Crystal record: P8Se11S (P1)

P8Se11S was modelled from As2S3 (P21/c) by replacing As by P, then replacing 91.7% of the S by Se in an ordered pattern.

HSE06+D3: hybrid DFT (VASP), gave the structure
r2SCAN+D3(BJ): meta-GGA DFT (VASP), relaxed for itself

Computing times, on virtual CPUs of a shared Intel Xeon server
Method | k-points | One run
HSE06+D3 (VASP) | 3×2×1 | 5.4 min on 4 CPUs
r2SCAN+D3(BJ) (VASP) | 6×3×2 | 2.9 min on 6 CPUs
PBE0-1/3 (VASP) | 3×1×1 | 3.9 min on 1 CPU
One run is the wall time to compute the 20-atom cell from scratch, at fixed geometry with those k-points, plus any analysis of its bands, orbitals and charges, which differs between methods. Semilocal runs correct the energies, forces and stresses of HSE06+D3 (VASP) for a coarse k-mesh, and a single run's time leaves them out.

The formation energy's elemental references include orthorhombic P and the S8 molecule. HSE06+D3 (VASP): In tests on layered crystals, this functional mostly had a layer's own lattice within 1%, but put the layers 2 to 3% too far apart. The HSE06+D3 k-mesh is coarse, which can put its gap about 0.1 eV off.

The crystal is triclinic (P1). Its primitive cell in POSCAR format:
P8Se11S
1.0
4.5612 -0.0371 -0.0191
-0.085 10.2629 -0.0337
-4.47 -0.0046 11.2592
Se S P
11 1 8
Direct
0.9859 0.2161 0.6251
0.0101 0.7851 0.3745
0.0246 0.7095 0.8769
0.9879 0.2872 0.1254
0.2471 0.6087 0.6527
0.753 0.3885 0.3451
0.7422 0.1137 0.8435
0.2574 0.8862 0.1556
0.3064 0.1301 0.4086
0.6952 0.8677 0.5929
0.3175 0.372 0.9108
0.684 0.6411 0.0939
0.1581 0.7993 0.7297
0.8452 0.1972 0.2702
0.8507 0.3053 0.7714
0.1261 0.6957 0.2232
0.427 0.6807 0.5119
0.5707 0.3187 0.4858
0.5659 0.1834 0.985
0.445 0.8138 0.0177

Property | Method and value
Band gap (eV) | HSE06+D3 gives 2.81, r2SCAN+D3(BJ) gives 2.01
Formation energy (eV/atom) | r2SCAN+D3(BJ) gives −0.082
Volume per atom (Å³) | HSE06+D3 gives 26.31, r2SCAN+D3(BJ) gives 24.87

PBE0-1/3 typically makes a semiconductor's gap 1.1 eV too wide. The hybrid PBE0-1/3 in the program VASP disagrees on the band gap, giving 4.02 eV.

At 0 K, the machine-learned potential PET-OMat-S+D3(BJ) finds no imaginary vibration in a supercell of 80 atoms.